Relaxed structures: ZrNb2ReS8

Shear strain was applied to ZrNb2ReS8 between [1-100] and [11-20]. The strain is the decrease of the right angle between them, in hundredths of a radian. Only the atoms relaxed in the strained cells.

ZrNb2ReS8 (P3m1), +2.25% shear strain between [1-100] and [11-20], relaxed in r2SCAN+D3(BJ) (VASP):
12
Lattice="2.9333 1.7154 0 -2.8955 1.6498 0 0 0 24.1319" pbc="T T T"
S -0.953 1.671 1.44
Nb 0.99 1.706 2.979
S -0.953 1.673 4.518
S 0.985 1.719 7.5
Zr -0.958 1.678 9.101
S 0.985 1.719 10.733
S -0.95 1.642 13.706
Re 0.995 1.68 15.13
S -0.95 1.642 16.558
S 0.993 1.697 19.5
Nb -0.95 1.664 21.049
S 0.992 1.7 22.577

ZrNb2ReS8 (P3m1), +2.25% shear strain between [1-100] and [11-20], relaxed in rev-vdW-DF2 (VASP):
12
Lattice="2.9281 1.7123 0 -2.8903 1.6469 0 0 0 24.0256" pbc="T T T"
S -0.948 1.666 1.416
Nb 0.991 1.699 2.971
S -0.949 1.667 4.524
S 0.986 1.71 7.456
Zr -0.955 1.664 9.069
S 0.985 1.709 10.719
S -0.949 1.646 13.612
Re 0.991 1.683 15.058
S -0.949 1.646 16.507
S 0.988 1.699 19.383
Nb -0.951 1.666 20.949
S 0.988 1.701 22.49

ZrNb2ReS8 (P3m1), +4.5% shear strain between [1-100] and [11-20], relaxed in r2SCAN+D3(BJ) (VASP):
12
Lattice="2.9523 1.7482 0 -2.8765 1.6171 0 0 0 24.1319" pbc="T T T"
S -0.931 1.658 1.436
Nb 1.01 1.726 2.975
S -0.932 1.661 4.514
S 0.997 1.751 7.503
Zr -0.948 1.668 9.103
S 0.995 1.75 10.734
S -0.928 1.608 13.706
Re 1.017 1.677 15.131
S -0.928 1.608 16.558
S 1.015 1.715 19.502
Nb -0.926 1.65 21.051
S 1.014 1.72 22.578

ZrNb2ReS8 (P3m1), +4.5% shear strain between [1-100] and [11-20], relaxed in rev-vdW-DF2 (VASP):
12
Lattice="2.947 1.7451 0 -2.8714 1.6142 0 0 0 24.0256" pbc="T T T"
S -0.927 1.649 1.41
Nb 1.011 1.717 2.965
S -0.927 1.652 4.518
S 1.001 1.741 7.461
Zr -0.941 1.651 9.074
S 0.999 1.74 10.724
S -0.927 1.614 13.612
Re 1.011 1.684 15.058
S -0.927 1.614 16.507
S 1.007 1.718 19.383
Nb -0.932 1.653 20.949
S 1.006 1.723 22.49

ZrNb2ReS8 (P3m1), +6.75% shear strain between [1-100] and [11-20], relaxed in r2SCAN+D3(BJ) (VASP):
12
Lattice="2.9712 1.781 0 -2.8576 1.5843 0 0 0 24.1319" pbc="T T T"
S -0.91 1.626 1.433
Nb 1.03 1.727 2.971
S -0.91 1.63 4.51
S 1.023 1.773 7.51
Zr -0.92 1.651 9.111
S 1.021 1.773 10.741
S -0.909 1.589 13.703
Re 1.033 1.687 15.128
S -0.909 1.589 16.556
S 1.025 1.745 19.501
Nb -0.915 1.649 21.05
S 1.024 1.752 22.577

ZrNb2ReS8 (P3m1), +6.75% shear strain between [1-100] and [11-20], relaxed in rev-vdW-DF2 (VASP):
12
Lattice="2.9659 1.7778 0 -2.8525 1.5814 0 0 0 24.0256" pbc="T T T"
S -0.904 1.628 1.407
Nb 1.033 1.729 2.961
S -0.905 1.632 4.515
S 1.018 1.771 7.467
Zr -0.924 1.638 9.08
S 1.014 1.77 10.729
S -0.905 1.583 13.611
Re 1.032 1.683 15.057
S -0.905 1.583 16.506
S 1.021 1.743 19.383
Nb -0.916 1.646 20.948
S 1.02 1.749 22.489
